Relaxed structures: Ta2SnO6

Films of Ta2SnO6 with (110) faces were cut to different thicknesses. Each has the bulk's composition, and bare surfaces. Indices refer to the conventional cell of the ordered crystal (C2/m). The in-plane lattice was held at the bulk's, and all atoms relaxed.

The (110) surface of Ta2SnO6 (C2/m), 3.5 Å film, relaxed in HSE06:
9
Lattice="5.365 0.0027 0 -2.3833 6.9048 0 0 0 15.3239" pbc="T T F"
O 2.645 3.688 6.437
O -1.878 6.36 6.839
O -0.263 2.934 7.226
Ta -1.301 4.753 7.473
Sn 3.985 0.607 7.662
Ta 1.522 3.364 7.851
O 0.484 5.183 8.098
O 2.099 1.757 8.485
O 2.942 4.431 8.887

The (110) surface of Ta2SnO6 (C2/m), 3.5 Å film, relaxed in PBEsol:
9
Lattice="5.3535 0 0 -2.3818 6.8331 0 0 0 15.3239" pbc="T T F"
O 2.641 3.635 6.431
O -1.879 6.317 6.817
O -0.269 2.887 7.217
Ta -1.3 4.708 7.471
Sn 3.976 0.599 7.662
Ta 1.517 3.323 7.853
O 0.485 5.145 8.107
O 2.096 1.714 8.507
O 2.929 4.396 8.893

The (110) surface of Ta2SnO6 (C2/m), 3.5 Å film, relaxed in r2SCAN:
9
Lattice="5.3542 -0.0138 0 -2.3997 6.8805 0 0 0 15.3239" pbc="T T F"
O 2.623 3.658 6.432
O -1.887 6.356 6.833
O -0.281 2.909 7.227
Ta -1.31 4.745 7.47
Sn 3.975 0.592 7.662
Ta 1.506 3.334 7.854
O 0.477 5.17 8.097
O 2.083 1.723 8.491
O 2.927 4.407 8.892

The (110) surface of Ta2SnO6 (C2/m), 7.1 Å film, relaxed in HSE06:
18
Lattice="5.365 0.0027 0 -2.3833 6.9048 0 0 0 18.8583" pbc="T T F"
O -1.896 5.979 6.61
O 2.754 3.184 6.776
Ta -1.205 4.443 7.294
Sn 4.078 0.153 7.385
O -0.092 2.621 7.51
O 0.641 5.018 7.527
Ta 1.514 3.204 8.219
O 3.281 4.499 8.919
O 2.007 1.887 9.41
O 2.199 6.837 9.448
O 0.925 4.226 9.939
Ta 2.692 5.521 10.639
O 3.565 3.707 11.332
O -1.066 6.101 11.348
Sn 2.511 1.667 11.474
Ta 0.047 4.279 11.565
O 1.452 5.541 12.083
O 0.737 2.743 12.248

The (110) surface of Ta2SnO6 (C2/m), 7.1 Å film, relaxed in PBEsol:
18
Lattice="5.3535 0 0 -2.3818 6.8331 0 0 0 18.8583" pbc="T T F"
O -1.897 6.012 6.642
O 2.737 3.182 6.737
Ta -1.218 4.45 7.294
Sn 4.066 0.267 7.452
O -0.118 2.583 7.481
O 0.628 4.996 7.547
Ta 1.5 3.18 8.187
O 3.26 4.471 8.923
O 2.007 1.816 9.335
O 2.186 6.814 9.523
O 0.933 4.16 9.935
Ta 2.693 5.45 10.671
O 3.565 3.635 11.311
Sn 2.509 1.53 11.407
O -1.043 6.048 11.377
Ta 0.057 4.181 11.565
O 1.456 5.449 12.122
O 0.736 2.618 12.216

The (110) surface of Ta2SnO6 (C2/m), 7.1 Å film, relaxed in r2SCAN:
18
Lattice="5.3542 -0.0138 0 -2.3997 6.8805 0 0 0 18.8583" pbc="T T F"
O -1.91 6.001 6.648
O 2.728 3.164 6.767
Ta -1.223 4.443 7.297
Sn 4.055 0.176 7.383
O -0.122 2.573 7.534
O 0.632 4.984 7.514
Ta 1.492 3.164 8.222
O 3.27 4.47 8.932
O 2.007 1.849 9.416
O 2.165 6.823 9.442
O 0.901 4.201 9.926
Ta 2.679 5.508 10.636
O 3.539 3.688 11.345
O -1.061 6.112 11.324
Sn 2.516 1.615 11.475
Ta 0.04 4.242 11.562
O 1.443 5.507 12.091
O 0.727 2.685 12.21

The (110) surface of Ta2SnO6 (C2/m), 14.1 Å film, relaxed in HSE06:
36
Lattice="5.365 0.0027 0 -2.3833 6.9048 0 0 0 25.9271" pbc="T T F"
O -1.903 6.164 6.621
O 2.721 3.398 6.73
Ta -1.197 4.608 7.25
Sn 4.069 0.307 7.412
O -0.091 2.829 7.452
O 0.628 5.222 7.561
Ta 1.515 3.372 8.211
O 3.321 4.578 8.895
O 2.025 1.879 9.153
O 2.239 6.899 9.504
O 1.056 4.298 10.032
Ta 2.739 5.512 10.591
Sn 2.579 1.465 11.158
O -0.964 6.012 11.219
O 3.616 3.622 11.272
Ta 0.013 4.083 11.709
O 0.745 2.43 11.893
O 1.623 5.474 12.235
O -0.177 4.46 13.692
O 3.084 0.599 14.034
Ta 1.433 5.851 14.218
O 2.41 3.922 14.708
O -2.17 6.311 14.655
Sn 1.251 1.564 14.769
Ta -1.293 4.422 15.336
O 0.391 5.636 15.895
O -0.793 3.034 16.423
O 1.805 1.15 16.774
O 3.491 5.359 17.032
Ta -0.069 6.562 17.716
O 0.818 4.711 18.366
O 3.921 0.2 18.475
Sn -0.239 2.722 18.515
Ta 2.644 5.326 18.677
O -1.274 6.536 19.197
O 3.349 3.77 19.306

The (110) surface of Ta2SnO6 (C2/m), 14.1 Å film, relaxed in PBEsol:
36
Lattice="5.3535 0 0 -2.3818 6.8331 0 0 0 25.9271" pbc="T T F"
O -1.908 6.099 6.638
O 2.705 3.299 6.732
Ta -1.205 4.532 7.26
Sn 4.052 0.345 7.44
O -0.113 2.715 7.463
O 0.617 5.126 7.585
Ta 1.503 3.282 8.217
O 3.308 4.496 8.91
O 2.022 1.771 9.146
O 4.614 0.002 9.53
O 1.059 4.201 10.045
Ta 2.742 5.43 10.604
Sn 2.58 1.337 11.178
O -0.94 5.964 11.226
O 3.614 3.558 11.28
Ta 0.026 4.002 11.717
O 0.742 2.336 11.953
O 1.619 5.417 12.233
O -0.181 4.411 13.694
O 3.077 0.659 13.974
Ta 1.412 5.826 14.21
O -2.176 6.271 14.647
Sn 1.239 1.658 14.749
O 2.378 3.865 14.701
Ta -1.304 4.398 15.323
O 0.379 5.627 15.882
O -0.794 2.993 16.397
O 1.798 1.224 16.781
O 3.484 5.332 17.017
Ta -0.065 6.547 17.71
O 0.821 4.702 18.342
O 3.932 0.28 18.464
Sn -0.232 2.65 18.487
Ta 2.643 5.296 18.667
O -1.267 6.529 19.195
O 3.346 3.73 19.289

The (110) surface of Ta2SnO6 (C2/m), 14.1 Å film, relaxed in r2SCAN:
36
Lattice="5.3542 -0.0138 0 -2.3997 6.8805 0 0 0 25.9271" pbc="T T F"
O 2.689 3.36 6.736
O -1.921 6.164 6.654
Ta -1.217 4.593 7.259
Sn 4.042 0.314 7.395
O -0.126 2.776 7.49
O 0.616 5.181 7.553
Ta 1.488 3.326 8.227
O 3.308 4.545 8.913
O 2.013 1.832 9.173
O 4.607 0.003 9.479
O 1.027 4.278 10.027
Ta 2.715 5.507 10.587
Sn 2.564 1.415 11.176
O -0.975 6.037 11.215
O 3.579 3.616 11.286
Ta -0.003 4.053 11.709
O 0.714 2.387 11.876
O 1.599 5.461 12.231
O -0.186 4.423 13.696
O 3.099 0.616 14.051
Ta 1.416 5.831 14.218
O -2.166 6.268 14.642
O 2.388 3.847 14.712
Sn 1.248 1.589 14.751
Ta -1.302 4.377 15.34
O 0.386 5.606 15.9
O -0.795 3 16.448
O 1.8 1.172 16.754
O 3.459 5.325 17.015
Ta -0.076 6.558 17.7
O 3.939 0.228 18.437
O 0.796 4.703 18.374
Sn -0.229 2.689 18.532
Ta 2.63 5.291 18.668
O -1.277 6.524 19.191
O 3.334 3.72 19.273
